Relaxed structures: LuAuSi

Films of LuAuSi with (11-20) faces were cut to different thicknesses. Each has the bulk's composition, and bare surfaces. The in-plane lattice was held at the bulk's, and all atoms relaxed.

The (11-20) surface of LuAuSi (P-6m2), 4.3 Å film, relaxed in r2SCAN:
12
Lattice="7.4142 0 0 0 7.1838 0 0 0 15.1365" pbc="T T F"
Lu 3.658 3.592 6.33
Si 6.196 2.325 6.441
Si 6.196 4.859 6.441
Au 1.273 1.812 6.495
Au 1.273 5.372 6.495
Lu 3.647 0 6.895
Lu 7.354 0 8.242
Au 4.98 1.812 8.642
Au 4.98 5.372 8.642
Si 2.489 2.325 8.695
Si 2.489 4.859 8.695
Lu 7.365 3.592 8.806

The (11-20) surface of LuAuSi (P-6m2), 4.3 Å film, relaxed in PBEsol:
12
Lattice="7.399 0 0 0 7.0308 0 0 0 15.1365" pbc="T T F"
Lu 3.654 3.515 6.289
Si 6.187 2.247 6.448
Si 6.187 4.784 6.448
Au 1.265 1.834 6.498
Au 1.265 5.197 6.498
Lu 3.638 0 6.901
Lu 7.337 0 8.235
Au 4.964 1.834 8.638
Au 4.964 5.197 8.638
Si 2.488 2.247 8.689
Si 2.488 4.784 8.689
Lu 7.353 3.515 8.847

The (11-20) surface of LuAuSi (P-6m2), 6.4 Å film, relaxed in r2SCAN:
18
Lattice="7.4142 0 0 0 7.1838 0 0 0 17.2725" pbc="T T F"
Si 6.141 2.322 6.331
Si 6.141 4.861 6.331
Au 1.154 1.647 6.532
Au 1.154 5.537 6.532
Lu 3.516 3.592 6.648
Lu 3.878 0 6.686
Lu 7.314 0 8.636
Si 2.546 1.684 8.636
Au 5.081 1.905 8.636
Lu 0.191 3.592 8.636
Au 5.081 5.279 8.636
Si 2.546 5.499 8.636
Lu 3.878 0 10.587
Lu 3.516 3.592 10.624
Au 1.154 1.647 10.741
Au 1.154 5.537 10.741
Si 6.141 2.322 10.941
Si 6.141 4.861 10.941

The (11-20) surface of LuAuSi (P-6m2), 6.4 Å film, relaxed in PBEsol:
18
Lattice="7.399 0 0 0 7.0308 0 0 0 17.2725" pbc="T T F"
Si 6.142 2.26 6.359
Si 6.142 4.771 6.359
Au 1.158 1.524 6.545
Au 1.158 5.506 6.545
Lu 3.442 3.515 6.602
Lu 3.912 0 6.7
Lu 7.212 0 8.636
Si 2.552 1.64 8.636
Au 5.052 1.977 8.636
Lu 0.258 3.515 8.636
Au 5.052 5.053 8.636
Si 2.552 5.391 8.636
Lu 3.912 0 10.572
Au 1.158 1.524 10.728
Lu 3.442 3.515 10.671
Au 1.158 5.506 10.728
Si 6.142 2.26 10.914
Si 6.142 4.771 10.914

The (11-20) surface of LuAuSi (P-6m2), 8.5 Å film, relaxed in r2SCAN:
24
Lattice="7.4142 0 0 0 7.1838 0 0 0 19.4086" pbc="T T F"
Lu 3.665 0 6.514
Au 1.183 2.015 6.496
Si 6.137 2.285 6.455
Si 6.137 4.899 6.455
Au 1.183 5.169 6.496
Lu 3.688 3.592 6.755
Lu 0.093 0 8.358
Si 2.508 1.717 8.605
Si 2.508 5.466 8.605
Au 5.006 1.509 8.669
Au 5.006 5.675 8.669
Lu 7.367 3.592 8.909
Lu 3.66 3.592 10.5
Au 1.299 1.509 10.74
Au 1.299 5.675 10.74
Si 6.215 1.717 10.804
Si 6.215 5.466 10.804
Lu 3.8 0 11.051
Lu 7.395 3.592 12.653
Lu 7.372 0 12.895
Au 4.891 2.015 12.913
Au 4.891 5.169 12.913
Si 2.43 2.285 12.954
Si 2.43 4.899 12.954

The (11-20) surface of LuAuSi (P-6m2), 8.5 Å film, relaxed in PBEsol:
24
Lattice="7.399 0 0 0 7.0308 0 0 0 19.4086" pbc="T T F"
Lu 3.641 0 6.486
Au 1.194 1.994 6.503
Si 6.129 2.211 6.466
Si 6.129 4.82 6.466
Au 1.194 5.037 6.503
Lu 3.697 3.515 6.761
Lu 0.085 0 8.333
Si 2.5 1.665 8.616
Si 2.5 5.365 8.616
Au 4.983 1.468 8.668
Au 4.983 5.563 8.668
Lu 7.358 3.515 8.896
Lu 3.658 3.515 10.513
Au 1.284 1.468 10.74
Au 1.284 5.563 10.74
Si 6.199 1.665 10.793
Si 6.199 5.365 10.793
Lu 3.784 0 11.076
Lu 7.397 3.515 12.647
Lu 7.34 0 12.923
Au 4.893 1.994 12.906
Si 2.429 2.211 12.943
Si 2.429 4.82 12.943
Au 4.893 5.037 12.906
